Crystal record: Co4Ni3Al (P2/m)

This crystal was built from Co4Ni3Ag (P2/m; itself made from Ni by substitution) by replacing Ag by Al.

How was it computed?
VASP relaxed the cell in PBEsol, with PBE PAW potentials (Al, Co, Ni), a 500 eV cutoff, Gaussian smearing of 0.1 eV. A copy was also relaxed with the machine-learned potential MACE-MPA-0.

Computing times, on virtual CPUs of a shared AMD EPYC server
Method | k-points | One run
PBEsol (VASP) | 8×14×5 | not given
MACE-MPA-0 | n/a | under 1 s on 1 CPU
PBEsol+DMFT (w2dynamics) | 14×8×4 | 19 min on 16 CPUs
One run is the wall time to compute the 8-atom cell from scratch, at fixed geometry with those k-points, plus any analysis of its bands, orbitals and charges, which differs between methods. DMFT's k-points and times are for primitive cells, which can have fewer atoms, and one run covers its bands and all the iterations of its loop.

The density of states is a broadened average over interpolated bands, and can be 20% or more from the value at the Fermi level itself. The spins were started parallel, and another order may lie lower.

Where are the atoms?
{"space_group": "P2/m (No. 10)", "abc_angstrom": [4.242, 2.506, 8.178], "angles": [90, 101.29, 90], "sites": [["Co", "2n", 0.2297, 0.5, 0.7516], ["Co", "1b", 0, 0.5, 0], ["Co", "1c", 0, 0, 0.5], ["Ni", "2m", 0.2619, 0, 0.2464], ["Ni", "1d", 0.5, 0, 0], ["Al", "1h", 0.5, 0.5, 0.5]]}

What does the calculation predict?
Formation energy (eV/atom): PBEsol gives −0.106, MACE-MPA-0 gives −0.101
Spin moment per atom (μB): PBEsol gives 0.89
Volume per atom (Å³): PBEsol gives 10.66, MACE-MPA-0 gives 11.18
Bulk modulus (GPa): MACE-MPA-0 gives 190
Density of states at E_F (states/eV per atom): PBEsol gives 1.11

It has no band gap in PBEsol, and the states at the Fermi level are mainly Co d and Ni d. Dynamical mean-field theory (PBEsol+DMFT in w2dynamics; U = 7.3 eV and J = 0.88 eV on Co d; U = 8.5 eV and J = 0.93 eV on Ni d) describes the paramagnet at 600 K. Such results depend on U and J. The paramagnet is a metal whose quasiparticles are damped, so its mass enhancement is rough. It has a mass enhancement of 2.2 and unscreened d moments of up to 1.1 μB.

What is known of its stability?
At 0 K, MACE-MPA-0 finds no imaginary vibration in a supercell of 64 atoms.